Crystal record: GeBiSbTe4 (P2)

The starting structure is that of GeSb2Te4 (I-4m2), with 1/2 of the Sb replaced by Bi in one ordered arrangement.

PBE: plane-wave DFT (GPAW), gave the structure
SevenNet-l3i5: machine-learned potential, relaxed for itself

Computing times, on virtual CPUs of a shared server
Method | k-points | One run
PBE (GPAW) | 4×3×4 | 3.4 min on 8 CPUs
SevenNet-l3i5 | n/a | 1 s on 1 CPU
One run is the wall time to compute the 14-atom cell from scratch, at fixed geometry with those k-points, plus any analysis of its bands, orbitals and charges, which differs between methods.

A machine-learned potential finds that this structure, once disturbed, distorts and gains at least 10 meV per atom.

Property | Method and value
Formation energy (eV/atom) | PBE gives −0.058, SevenNet-l3i5 gives −0.089
Volume per atom (Å³) | PBE gives 33.92, SevenNet-l3i5 gives 33.95

It has no band gap in PBE.

At 0 K, SevenNet-l3i5 finds it unstable, with imaginary vibration at the zone centre (down to 41i cm⁻¹).

data_GeBiSbTe4
_symmetry_space_group_name_H-M 'P2'
_symmetry_Int_Tables_number 3
_cell_length_a 7.409
_cell_length_b 9.167
_cell_length_c 7.409
_cell_angle_alpha 90
_cell_angle_beta 109.32
_cell_angle_gamma 90
loop_
_atom_site_label
_atom_site_fract_x
_atom_site_fract_y
_atom_site_fract_z
Ge1 0 0.9659 0
Ge2 0.5 0.4781 0.5
Sb1 0.5 0.7207 0
Sb2 0 0.4745 0
Te1 0.2307 0.7552 0.2456
Te2 0.7311 0.027 0.217
Te3 0.2707 0.2684 0.2475
Te4 0.234 0.5328 0.7264
Bi1 0.5 0.9717 0.5
Bi2 0 0.2223 0.5

Ge has 6 Te at 2.81 to 3.55 Å; Bi has 6 Te at 2.97 to 3.46 Å; Sb has 6 Te at 2.88 to 3.40 Å.